Relaxed structures from a DFT study of Mg on Be's site in BeO (P63mc)

They can include metastable forms and reference structures, such as a clean host or a free molecule. Learned potentials proposed many of the starting structures, and made any amorphous part.

A periodic cell (Be51MgO52, charge -1, net moment 1 μB), relaxed in DD-RSH-CAM:
104
Lattice="6.7271 6.991 0 -2.6908 9.3213 0 4.0363 2.3303 8.741" pbc="T T T"
Be 5.52 6.281 0.039
Be -1.493 8.61 0.036
Be 2.714 10.867 0.002
O 1.347 3.882 1.659
O 4.033 3.867 1.661
O 0.002 6.201 1.654
O 2.689 6.208 1.657
O 5.348 6.189 1.727
O -1.316 8.519 1.723
O 1.347 8.537 1.657
O 4.037 8.537 1.651
O 0.001 10.864 1.653
O 2.698 10.868 1.658
O 5.384 10.875 1.656
O 4.033 13.201 1.654
O 6.726 8.582 1.894
Be 2.689 3.094 2.185
Be 1.347 5.435 2.18
Be 4.025 5.42 2.2
Be 0.008 7.753 2.195
Be 2.694 7.76 2.181
Be 5.383 7.751 2.243
Be -1.35 10.078 2.24
Be 1.346 10.086 2.182
Be 4.044 10.087 2.183
Be 2.69 12.425 2.187
Be 5.38 12.428 2.181
Be 4.035 14.768 2.195
Be 6.726 10.118 2.252
O 2.688 3.097 3.844
O 1.346 5.438 3.83
O 0.009 7.751 3.849
O 2.697 7.76 3.833
O 1.348 10.085 3.828
O 4.041 10.088 3.834
O 2.691 12.422 3.841
O 5.384 12.425 3.831
O 4.039 14.755 3.849
O 4.026 5.419 3.863
O 5.365 7.755 3.887
O 8.086 7.752 3.88
O 6.72 10.124 3.887
Be 1.337 3.893 4.373
Be 4.033 3.872 4.391
Be 2.688 6.208 4.37
Be 5.381 6.203 4.383
Be 1.349 8.527 4.364
Be 4.033 8.538 4.389
Be 6.728 8.543 4.381
Be 0.003 10.859 4.378
Be 2.693 10.859 4.361
Be 5.371 10.879 4.389
Be 4.048 13.209 4.359
Be 6.73 13.198 4.371
Be 5.39 15.524 4.386
O 2.685 6.213 6.009
O 5.395 6.213 6.021
O 1.346 8.516 5.995
O 4.032 8.536 6.032
O 6.729 8.546 6.032
O 9.417 8.522 5.999
O 2.691 10.848 5.988
O 5.363 10.876 6.03
O 8.041 10.891 5.99
O 4.072 13.215 5.979
O 6.733 13.198 6.017
O 5.39 15.526 6.031
O 4.037 3.875 6.056
Be 2.624 3.081 6.519
Be 1.343 10.066 6.533
Be 2.76 12.402 6.512
Be 4.041 5.466 6.552
Be 2.687 7.762 6.559
Be 5.388 7.769 6.566
Be 8.08 7.761 6.588
Be 4.02 10.091 6.589
Be 6.707 10.096 6.561
Be 5.394 12.425 6.559
Be 8.074 12.425 6.553
Be 6.73 14.748 6.557
Be 4.047 14.754 6.557
O 9.15 10.043 8.075
O 2.961 12.374 8.068
O 8.063 16.968 8.129
O 6.737 5.433 8.208
O 4.044 5.584 8.162
O 8.063 7.736 8.218
O 2.682 7.767 8.206
O 5.395 7.782 8.211
O 4.025 10.071 8.217
O 6.662 10.095 8.208
O 5.45 12.422 8.208
O 8.083 12.431 8.205
O 6.724 14.732 8.208
Mg 4.039 3.768 8.734
Be 5.391 6.246 8.732
Be 6.744 8.538 8.734
Be 4.032 8.555 8.736
Be 5.34 10.858 8.737
Be 7.992 10.861 8.717
Be 4.117 13.191 8.717
Be 9.427 13.233 8.733
Be 5.386 15.542 8.739
Be 8.066 15.509 8.726

A periodic cell (Be51MgO52, charge -2), relaxed in DD-RSH-CAM:
104
Lattice="6.7271 6.991 0 -2.6908 9.3213 0 4.0363 2.3303 8.741" pbc="T T T"
Be 5.312 6.171 0.024
Be -1.298 8.497 0.027
Be 3.926 8.53 0.011
Be 0.11 10.852 0.021
Be 2.723 10.866 0.003
Be 1.337 13.176 0.001
Be 4.025 13.182 0.015
O 2.681 6.208 1.65
O 1.344 3.869 1.657
O 4.035 3.874 1.662
O -0.003 6.196 1.659
O 5.368 6.202 1.682
O -1.341 8.523 1.688
O 1.328 8.533 1.663
O 4.007 8.541 1.681
O 0.022 10.872 1.691
O 2.698 10.864 1.668
O 5.39 10.857 1.656
O 4.034 13.176 1.683
O 6.724 8.523 1.807
Be 2.693 3.096 2.211
Be 1.341 5.423 2.194
Be 4.027 5.435 2.191
Be -0.005 7.75 2.212
Be 2.674 7.763 2.203
Be 5.362 7.757 2.233
Be -1.336 10.079 2.235
Be 1.35 10.085 2.214
Be 4.04 10.085 2.195
Be 6.73 10.082 2.228
Be 2.69 12.414 2.211
Be 5.38 12.409 2.203
Be 4.031 14.739 2.198
O 2.684 3.102 3.842
O 1.345 5.436 3.828
O 4.028 5.461 3.807
O -0.012 7.747 3.842
O 2.686 7.765 3.834
O 1.347 10.08 3.841
O 4.054 10.082 3.825
O 2.69 12.417 3.84
O 5.387 12.407 3.838
O 4.028 14.75 3.837
O 8.067 7.741 3.856
O 5.366 7.759 3.865
O 6.726 10.095 3.859
Be 1.346 3.881 4.427
Be 4.033 3.913 4.366
Be 2.679 6.219 4.374
Be 5.382 6.208 4.375
Be 1.335 8.534 4.429
Be 4.026 8.536 4.387
Be 6.725 8.538 4.383
Be 2.701 10.849 4.38
Be -0.009 10.851 4.388
Be 5.384 10.866 4.396
Be 4.033 13.192 4.418
Be 6.725 13.192 4.394
Be 5.377 15.513 4.394
O 4.042 4.054 5.926
O 2.679 6.231 6.003
O 5.41 6.242 6.008
O 1.334 8.436 6.001
O 4.041 8.517 6.026
O 6.712 8.542 6.029
O 9.323 8.474 5.967
O 2.776 10.791 5.959
O 5.371 10.861 6.03
O 7.998 10.914 6.005
O 4.107 13.231 6
O 6.724 13.193 6.024
O 5.373 15.518 6.029
Be 4.038 5.511 6.505
Be 8.053 7.74 6.545
Be 2.647 7.776 6.544
Be 4.044 10.069 6.548
Be 6.74 10.114 6.548
Be 5.371 12.432 6.549
Be 8.071 12.402 6.538
Be 4.042 14.713 6.544
Be 6.747 14.754 6.544
Be 5.386 7.767 6.552
Be 3.005 2.897 6.694
Be 2.384 12.214 6.692
Be 1.341 10.563 6.761
O 4.042 5.588 8.146
O 6.729 5.415 8.222
O 8.034 7.708 8.219
O 2.674 7.774 8.22
O 5.391 7.768 8.213
O 4.043 10.036 8.22
O 6.648 10.086 8.216
O 5.465 12.415 8.223
O 8.088 12.424 8.218
O 6.723 14.739 8.224
O 9.109 9.987 8.253
O 2.998 12.313 8.261
O 8.058 17.035 8.333
Mg 4.036 3.758 8.642
Be 5.389 6.228 8.729
Be 4.033 8.517 8.74
Be 6.713 8.541 8.734
Be 5.356 10.862 8.739
Be 9.423 13.227 8.727

A periodic cell (Be51MgO52, charge +1, net moment 1 μB), relaxed in DD-RSH-CAM:
104
Lattice="6.7271 6.991 0 -2.6908 9.3213 0 4.0363 2.3303 8.741" pbc="T T T"
Be -0.103 6.253 0.029
Be 1.332 8.535 0.009
Be 2.71 10.875 0.003
Be 5.366 10.957 0
Be 1.343 13.17 0.014
Be 4 13.229 0.005
Be 1.412 3.831 0.061
Be 2.976 6.365 0.12
O -0.003 6.214 1.644
O 2.701 6.215 1.645
O 5.375 6.213 1.649
O -1.344 8.547 1.645
O 4.031 8.545 1.644
O 5.388 10.882 1.646
O 1.361 3.878 1.661
O 4.036 3.875 1.66
O 1.34 8.542 1.651
O 0.004 10.869 1.654
O 2.695 10.876 1.651
O 4.029 13.21 1.654
O 6.727 8.55 1.811
Be 2.706 3.091 2.212
Be 1.335 5.435 2.19
Be 4.054 5.411 2.213
Be -0.005 7.774 2.194
Be 2.68 7.793 2.202
Be 5.374 7.766 2.227
Be -1.336 10.091 2.232
Be 1.348 10.098 2.189
Be 4.038 10.106 2.181
Be 6.72 10.106 2.24
Be 2.693 12.424 2.196
Be 5.373 12.43 2.193
Be 4.042 14.76 2.183
O 1.344 5.44 3.822
O 4.031 5.427 3.845
O -0.003 7.764 3.835
O 2.683 7.769 3.825
O 1.345 10.095 3.832
O 4.038 10.099 3.824
O 2.685 12.429 3.85
O 5.382 12.428 3.831
O 4.04 14.757 3.825
O 2.693 3.104 3.858
O 5.365 7.761 3.857
O 8.08 7.756 3.865
O 6.724 10.113 3.863
Be 5.388 6.201 4.346
Be 1.341 3.892 4.373
Be 4.035 3.877 4.392
Be 2.68 6.219 4.358
Be 1.335 8.547 4.366
Be 6.73 8.546 4.353
Be 4.018 8.552 4.353
Be 0.003 10.863 4.375
Be 2.689 10.867 4.359
Be 5.373 10.881 4.375
Be 4.041 13.205 4.36
Be 6.724 13.206 4.367
Be 5.382 15.526 4.375
O 2.679 6.23 5.997
O 5.398 6.21 5.98
O 1.333 8.549 6.015
O 4.018 8.544 5.996
O 6.713 8.538 6.025
O 9.404 8.528 6.014
O 2.689 10.859 6.001
O 5.371 10.871 6.026
O 8.05 10.881 6.012
O 4.055 13.205 6.002
O 6.731 13.205 6.017
O 5.376 15.526 6.028
O 4.031 3.892 6.099
Be 5.362 7.762 6.41
Be 2.631 3.076 6.53
Be 4.037 5.504 6.507
Be 8.061 7.749 6.537
Be 2.665 7.781 6.533
Be 1.34 10.1 6.542
Be 4.028 10.091 6.541
Be 6.709 10.095 6.533
Be 2.747 12.396 6.529
Be 5.397 12.426 6.55
Be 8.073 12.435 6.54
Be 4.043 14.743 6.54
Be 6.724 14.755 6.552
O 4.065 5.704 8.139
O 5.214 7.682 8.122
O 2.878 12.324 8.142
O 6.728 5.409 8.213
O 8.041 7.729 8.216
O 2.637 7.819 8.202
O 9.224 9.994 8.15
O 4.049 10.059 8.203
O 6.689 10.072 8.211
O 5.44 12.41 8.207
O 8.101 12.432 8.201
O 6.719 14.758 8.209
O 8.064 17.11 8.204
Mg 4.034 3.902 8.67
Be 9.409 8.507 8.735
Be 2.73 10.847 8.732
Be 8.033 10.897 8.734
Be 4.108 13.156 8.738

A periodic cell (Be51MgO52, charge +1, net moment 1 μB), relaxed in HSE06:
104
Lattice="6.7271 6.991 0 -2.6908 9.3213 0 4.0363 2.3303 8.741" pbc="T T T"
Be -0.071 6.229 0.017
Be 5.36 6.182 0
Be 1.33 8.533 0.004
Be 0.074 10.83 0.002
Be 2.711 10.875 0.005
Be 5.342 10.978 0.01
Be 1.351 13.17 0.013
Be 4 13.234 0.007
Be 1.455 3.872 0.073
Be 2.856 6.29 0.074
O -0.002 6.208 1.644
O 2.689 6.208 1.645
O -1.344 8.545 1.645
O 1.341 8.539 1.647
O 4.029 8.544 1.643
O 5.388 10.881 1.642
O 1.361 3.877 1.668
O 4.036 3.874 1.66
O 5.372 6.214 1.651
O 0.006 10.869 1.656
O 2.699 10.875 1.651
O 4.03 13.21 1.654
O 6.727 8.556 1.799
Be 2.707 3.09 2.215
Be 1.332 5.437 2.199
Be 4.046 5.417 2.205
Be -0.003 7.768 2.191
Be 2.681 7.784 2.196
Be 5.37 7.767 2.221
Be -1.337 10.09 2.226
Be 1.351 10.093 2.188
Be 4.038 10.099 2.187
Be 6.722 10.108 2.243
Be 2.694 12.424 2.197
Be 5.374 12.434 2.196
Be 4.039 14.763 2.182
O 1.342 5.439 3.828
O 4.032 5.428 3.845
O -0.003 7.763 3.833
O 2.683 7.768 3.825
O 1.344 10.095 3.829
O 4.037 10.097 3.829
O 5.381 12.429 3.833
O 4.042 14.757 3.822
O 2.695 3.104 3.859
O 5.366 7.76 3.852
O 8.081 7.756 3.86
O 6.725 10.113 3.866
O 2.683 12.43 3.85
Be 5.393 6.206 4.345
Be 1.342 3.891 4.375
Be 4.035 3.88 4.394
Be 2.678 6.22 4.354
Be 1.336 8.546 4.364
Be 4.024 8.546 4.36
Be 6.726 8.543 4.359
Be 0.002 10.863 4.375
Be 2.688 10.866 4.36
Be 5.372 10.881 4.375
Be 4.041 13.207 4.361
Be 6.724 13.206 4.369
Be 5.383 15.527 4.374
O 2.677 6.233 5.994
O 5.404 6.211 5.979
O 4.019 8.54 6.007
O 6.715 8.538 6.027
O 9.405 8.531 6.013
O 1.331 8.552 6.012
O 2.688 10.858 6.001
O 5.37 10.871 6.022
O 8.049 10.881 6.012
O 4.059 13.204 6.002
O 6.734 13.205 6.018
O 5.38 15.525 6.025
O 4.033 3.9 6.11
Be 4.04 5.518 6.47
Be 8.061 7.749 6.54
Be 2.662 7.787 6.538
Be 5.363 7.758 6.463
Be 1.337 10.101 6.544
Be 4.03 10.089 6.544
Be 6.707 10.094 6.537
Be 9.355 10.068 6.533
Be 2.752 12.394 6.528
Be 8.073 12.431 6.538
Be 4.046 14.743 6.537
Be 5.399 12.423 6.551
Be 6.726 14.755 6.552
O 4.076 5.756 8.125
O 9.232 10 8.15
O 2.882 12.326 8.14
O 6.734 5.408 8.21
O 5.256 7.682 8.15
O 8.038 7.723 8.211
O 2.632 7.823 8.201
O 4.047 10.057 8.201
O 6.681 10.062 8.207
O 5.441 12.41 8.207
O 8.109 12.424 8.203
O 6.723 14.755 8.209
O 8.058 17.112 8.204
Mg 4.044 3.921 8.657
Be 2.724 10.843 8.735
Be 8.029 10.876 8.739
